Ti2TaNiPd2Ge3 (Amm2)

This crystal was built from Ti2TaPd3Ge3 (Amm2; itself made from TiPdGe by substitution) by replacing 33.3% of the Pd by Ni in an ordered pattern.

How was it computed?
Structure relaxed by PBEsol in the program VASP. Also run on that structure: r2SCAN (VASP). Relaxed separately: the machine-learned potential PET-OMat-S.

Computing times, on virtual CPUs of a shared server
Method | k-points | One run
PBEsol (VASP) | 9×6×6 | 2.1 min on 4 CPUs
r2SCAN (VASP) | 9×6×6 | 4.2 min on 8 CPUs
PET-OMat-S | n/a | under 1 s on 1 CPU
One run is the wall time to compute the 9-atom cell from scratch, at fixed geometry with those k-points, plus any analysis of its bands, orbitals and charges, which differs between methods.

The density of states is a broadened average over interpolated bands, and can be 20% or more from the value at the Fermi level itself. The properties listed below are for a state with no moment on Ni.

Where are the atoms?
data_Ti2TaNiPd2Ge3
_symmetry_space_group_name_H-M 'Amm2'
_symmetry_Int_Tables_number 38
_cell_length_a 3.724
_cell_length_b 11.235
_cell_length_c 6.345
_cell_angle_alpha 90
_cell_angle_beta 90
_cell_angle_gamma 90
loop_
_atom_site_label
_atom_site_fract_x
_atom_site_fract_y
_atom_site_fract_z
Ti1 0 0.2081 0.2067
Ge1 0.5 0.1633 0.4918
Ge2 0 0 0.0176
Ni1 0.5 0 0.2563
Pd1 0.5 0.3714 0.376
Ta1 0 0 0.577

What does the calculation predict?
Formation energy (eV/atom): PBEsol gives −0.637, PET-OMat-S gives −0.556
Volume per atom (Å³): PBEsol gives 14.75, PET-OMat-S gives 15.31
Bulk modulus (GPa): PET-OMat-S gives 159
Density of states within 0.4 eV of E_F (states/eV per atom): PBEsol gives 0.61, r2SCAN gives 0.55

It has no band gap in PBEsol.

What is known of its stability?
At 0 K, PET-OMat-S finds it unstable, with imaginary vibration in a supercell of 72 atoms (down to 32i cm⁻¹).